Relaxed structures: BeSe

In BeSe, every Be atom was replaced by Mn or Ba. Each began in the structure of BeSe, and the atoms and the lattice relaxed within its symmetry.

BeSe (P63mc), relaxed in HSE06 (VASP):
{"group": "P6_3mc", "cell": {"a": 3.627, "c": 5.98}, "sites": [["Be", "2b", "1/3", "2/3", 0.998], ["Se", "2b", "1/3", "2/3", 0.624]]}

MnSe (P63mc), spin-polarized, not the ground state, relaxed in HSE06 (VASP):
{"group": "P6_3mc", "cell": {"a": 4.233, "c": 6.828}, "sites": [["Mn", "2b", "1/3", "2/3", 0.0004], ["Se", "2b", "1/3", "2/3", 0.6216]]}

MnSe (P63mc), spin-polarized, not the ground state, relaxed in PBEsol (Quantum ESPRESSO):
{"group": "P6_3mc", "cell": {"a": 4.144, "c": 6.688}, "sites": [["Mn", "2b", "1/3", "2/3", 0.0004], ["Se", "2b", "1/3", "2/3", 0.6216]]}

MnSe (P63mc), spin-polarized, not the ground state, relaxed in r2SCAN (VASP):
{"group": "P6_3mc", "cell": {"a": 4.205, "c": 6.791}, "sites": [["Mn", "2b", "1/3", "2/3", 0.0003], ["Se", "2b", "1/3", "2/3", 0.6217]]}

BaSe (P63/mmc), relaxed in HSE06 (VASP):
{"group": "P6_3/mmc", "cell": {"a": 5.575, "c": 6.575}, "sites": [["Ba", "2d", "1/3", "2/3", 0.75], ["Se", "2c", "1/3", "2/3", 0.25]]}

BaSe (P63/mmc), relaxed in PBEsol (Quantum ESPRESSO):
{"group": "P6_3/mmc", "cell": {"a": 5.519, "c": 6.509}, "sites": [["Ba", "2d", "1/3", "2/3", 0.75], ["Se", "2c", "1/3", "2/3", 0.25]]}

BaSe (P63/mmc), relaxed in r2SCAN (VASP):
{"group": "P6_3/mmc", "cell": {"a": 5.584, "c": 6.595}, "sites": [["Ba", "2d", "1/3", "2/3", 0.75], ["Se", "2c", "1/3", "2/3", 0.25]]}
